Relaxed structures: Cs2Se

The crystal structure of Cs2Se was changed from Fdd2 to P21/c or Pnma. The composition was held, and the atoms and the lattice relaxed within each structure's symmetry.

Cs2Se (Fdd2), unstable to distortion according to a learned potential, relaxed in r2SCAN (VASP):
{"group": "Fdd2", "cell": {"a": 10.778, "b": 19.536, "c": 5.511}, "sites": [["Cs", "16b", 0.0707, 0.315, 0.7034], ["Se", "8a", 0, 0, 0.9696]]}

Cs2Se (Pnma), started as P21/c, relaxed in r2SCAN (VASP):
{"group": "Pnma", "cell": {"a": 8.918, "b": 5.56, "c": 10.875}, "sites": [["Cs", "4c", 0.0264, 0.25, 0.6743], ["Cs", "4c", 0.1474, 0.25, 0.0738], ["Se", "4c", 0.2446, 0.25, 0.3889]]}
